Relaxed structures: Ge2SbGaTe5

In Ge2SbGaTe5, every Ga atom was replaced by Al or In. Each began in the structure of Ge2SbGaTe5, and the atoms and the lattice relaxed within its symmetry.

Ge2SbAlTe5 (P3m1), relaxed in rVV10:
{"group": "P3m1", "cell": {"a": 4.254, "c": 17.092}, "sites": [["Al", "1a", 0, 0, 0.3198], ["Ge", "1b", "1/3", "2/3", 0.107], ["Ge", "1c", "2/3", "1/3", 0.898], ["Sb", "1a", 0, 0, 0.6728], ["Te", "1a", 0, 0, 0.0098], ["Te", "1b", "1/3", "2/3", 0.4014], ["Te", "1b", "1/3", "2/3", 0.8018], ["Te", "1c", "2/3", "1/3", 0.2182], ["Te", "1c", "2/3", "1/3", 0.5711]]}

Ge2SbInTe5 (P3m1), relaxed in rVV10:
{"group": "P3m1", "cell": {"a": 4.343, "c": 17.103}, "sites": [["Ge", "1b", "1/3", "2/3", 0.1033], ["Ge", "1c", "2/3", "1/3", 0.8978], ["In", "1a", 0, 0, 0.3213], ["Sb", "1a", 0, 0, 0.6769], ["Te", "1a", 0, 0, 0.0044], ["Te", "1b", "1/3", "2/3", 0.4124], ["Te", "1b", "1/3", "2/3", 0.8012], ["Te", "1c", "2/3", "1/3", 0.2059], ["Te", "1c", "2/3", "1/3", 0.5767]]}

Ge2SbInTe5 (P3m1), held on the lattice of Ge2SbGaTe5, relaxed in rVV10:
{"group": "P3m1", "cell": {"a": 4.271, "c": 17.06}, "sites": [["Ge", "1b", "1/3", "2/3", 0.1036], ["Ge", "1c", "2/3", "1/3", 0.8975], ["In", "1a", 0, 0, 0.3218], ["Sb", "1a", 0, 0, 0.6757], ["Te", "1a", 0, 0, 0.0046], ["Te", "1b", "1/3", "2/3", 0.4149], ["Te", "1b", "1/3", "2/3", 0.8007], ["Te", "1c", "2/3", "1/3", 0.2072], ["Te", "1c", "2/3", "1/3", 0.574]]}
